TeS5 (P1)

TeS5 was derived from Te (P3121) by replacing 83.3% of the Te by Se in an ordered pattern, then replacing Se by S.

How was it computed?
The geometry is from PBE+D3(BJ) (VASP, 370 eV cutoff). Single-point runs followed with G0W0@LDA (ABINIT).

Computing times, on virtual CPUs of a shared server
Method | k-points | One run
PBE+D3(BJ) (VASP) | 7×5×5 | not given
r2SCAN+D4 (VASP) | 7×5×5 | not given
HSE06@PBE (GPAW) | 4×3×3 | 91 s on 2 CPUs
G0W0@LDA (ABINIT) | 3×2×2 | not given
One run is the wall time to compute the 6-atom cell from scratch, at fixed geometry with those k-points, plus any analysis of its bands, orbitals and charges, which differs between methods.

The G0W0@LDA k-mesh misses a band edge, which was reached by a step of 0.25 eV along the PBE+D3(BJ) bands. Spin-orbit coupling is left out of the properties listed below, though the crystal holds Te. The formation energy's elemental references include the S8 molecule.

Where are the atoms?
The crystal is triclinic (P1). Its primitive cell in extended XYZ format, in Å:
6
Lattice="-2.1679 3.7084 0.0388 -2.0783 -3.6939 -4.6295 -2.2034 -3.6932 4.6845" pbc="T T T"
S -3.419 0.023 -2.867
S -3.415 0.1 1.57
S -2.619 -3.044 -1.472
S -2.5 -2.785 2.976
S -4.701 -0.708 0.118
Te -0.554 -0.928 -0.072

What does the calculation predict?
Property | Method and value
Band gap (eV) | PBE+D3(BJ) gives 1.18, G0W0@LDA gives 2.00
Formation energy (eV/atom) | PBE+D3(BJ) gives −0.050
Volume per atom (Å³) | PBE+D3(BJ) gives 24.75
Bulk modulus (GPa) | PBE+D3(BJ) gives 17

In PBE+D3(BJ) the gap is indirect; the valence edge is mainly S p; the conduction edge is mainly S p and Te p. PBE+D3 in the program GPAW disagrees on the volume per atom, giving 27.30 Å³. r2SCAN+D4 in the program VASP disagrees on the volume per atom, giving 26.93 Å³.

What is known of its stability?
At 0 K, PBE+D3(BJ) finds no imaginary vibration at the zone centre.